Trigonal MnPdNi2 from first principles

MnPdNi2 was derived from FePdNi2 (R3m; itself made from Ni3Fe by substitution) by replacing Fe by Mn.

VASP relaxed the cell in PBEsol, with PBE PAW potentials (Mn_pv, Ni, Pd), a 500 eV cutoff, Gaussian smearing of 0.1 eV. That geometry also served for r2SCAN (VASP). A copy was also relaxed with the machine-learned potential MACE-MPA-0.

Computing times, on virtual CPUs of a shared AMD EPYC server
Method | k-points | One run
PBEsol (VASP) | 15×15×15 | 3.1 min on 6 CPUs
r2SCAN (VASP) | 15×15×15 | 13 min on 8 CPUs
MACE-MPA-0 | n/a | under 1 s on 1 CPU
One run is the wall time to compute the 4-atom cell from scratch, at fixed geometry with those k-points, plus any analysis of its bands, orbitals and charges, which differs between methods.

The formation energy's elemental references include antiferromagnetic fcc Mn. Bulk MnPdNi2 was computed with parallel spins. At its relaxed geometry under PBEsol, one antiparallel start ends about 70 meV per magnetic atom lower, so the moment, gap and stability given are not the ground state's.

The crystal is trigonal (R3m). Its primitive cell in POSCAR format:
MnPdNi2
1.0
0 2.2258 1.2851
0 -2.2258 1.2851
8.224 0.7419 -1.2851
Mn Ni Pd
1 2 1
Direct
0.9957 0.9913 0.987
0.2504 0.5008 0.7511
0.5042 0.0085 0.5127
0.7497 0.4994 0.2492

At 0 K, MACE-MPA-0 finds no imaginary vibration in a supercell of 64 atoms. In PBEsol it is unstable against its elements.

Formation energy (eV/atom): PBEsol gives 0.118, MACE-MPA-0 gives 0.070
Spin moment per atom (μB): PBEsol gives 0.74, r2SCAN gives 1.36
Volume per atom (Å³): PBEsol gives 11.76, MACE-MPA-0 gives 12.91
Bulk modulus (GPa): MACE-MPA-0 gives 136

It has no band gap in PBEsol, and the states at the Fermi level are mainly Ni d and Mn d. In Quantum ESPRESSO, PBEsol gives a spin moment per atom of 0.81 μB. Local-orbital LDA in the program SIESTA disagrees on the spin moment per atom, giving 0.21 μB.